Relaxed structures: Ba3PdO4

In Ba3PdO4, a fraction x of the Ba atoms was replaced by Pb. Every composition used one cell of 8 atoms with 3 of these sites, and the atoms and the lattice relaxed.

Ba3PdO4 (I4/mmm), unstable to distortion according to a learned potential, relaxed in r2SCAN (VASP):
{"group": "I4/mmm", "cell": {"a": 6.394, "c": 7.095}, "sites": [["Ba", "2a", 0, 0, 0], ["Ba", "4d", 0, 0.5, 0.25], ["O", "8h", 0.2256, 0.2256, 0.5], ["Pd", "2b", 0, 0, 0.5]]}

Ba3PdO4 (I4/mmm), unstable to distortion according to a learned potential, relaxed in PBEsol (GPAW):
{"group": "I4/mmm", "cell": {"a": 6.37, "c": 7.05}, "sites": [["Ba", "2a", 0, 0, 0], ["Ba", "4d", 0, 0.5, 0.25], ["O", "8h", 0.2251, 0.2251, 0.5], ["Pd", "2b", 0, 0, 0.5]]}

Ba3PdO4 (I4/mmm), unstable to distortion according to a learned potential, relaxed in WC (SIESTA):
{"group": "I4/mmm", "cell": {"a": 6.366, "c": 7.043}, "sites": [["Ba", "2a", 0, 0, 0], ["Ba", "4d", 0, 0.5, 0.25], ["O", "8h", 0.2256, 0.2256, 0.5], ["Pd", "2b", 0, 0, 0.5]]}

Ba2PbPdO4 (I4/mmm), relaxed in PBEsol (GPAW):
{"group": "I4/mmm", "cell": {"a": 6.194, "c": 7.182}, "sites": [["Ba", "4d", 0, 0.5, 0.25], ["O", "8h", 0.2324, 0.2324, 0.5], ["Pb", "2a", 0, 0, 0], ["Pd", "2b", 0, 0, 0.5]]}

Ba2PbPdO4 (I4/mmm), relaxed in WC (SIESTA):
{"group": "I4/mmm", "cell": {"a": 6.223, "c": 7.14}, "sites": [["Ba", "4d", 0, 0.5, 0.25], ["O", "8h", 0.2312, 0.2312, 0.5], ["Pb", "2a", 0, 0, 0], ["Pd", "2b", 0, 0, 0.5]]}

BaPb2PdO4 (I4/mmm), unstable to distortion according to a learned potential, relaxed in PBEsol (GPAW):
{"group": "I4/mmm", "cell": {"a": 6.33, "c": 6.578}, "sites": [["Ba", "2a", 0, 0, 0], ["O", "8h", 0.2226, 0.2226, 0.5], ["Pb", "4d", 0, 0.5, 0.25], ["Pd", "2b", 0, 0, 0.5]]}

Pb3PdO4 (I4/mmm), unstable to distortion according to a learned potential, relaxed in PBEsol (GPAW):
{"group": "I4/mmm", "cell": {"a": 6.163, "c": 6.601}, "sites": [["O", "8h", 0.2309, 0.2309, 0.5], ["Pb", "2a", 0, 0, 0], ["Pb", "4d", 0, 0.5, 0.25], ["Pd", "2b", 0, 0, 0.5]]}

Pb3PdO4 (I4/mmm), unstable to distortion according to a learned potential, relaxed in WC (SIESTA):
{"group": "I4/mmm", "cell": {"a": 6.2, "c": 6.648}, "sites": [["O", "8h", 0.2296, 0.2296, 0.5], ["Pb", "2a", 0, 0, 0], ["Pb", "4d", 0, 0.5, 0.25], ["Pd", "2b", 0, 0, 0.5]]}
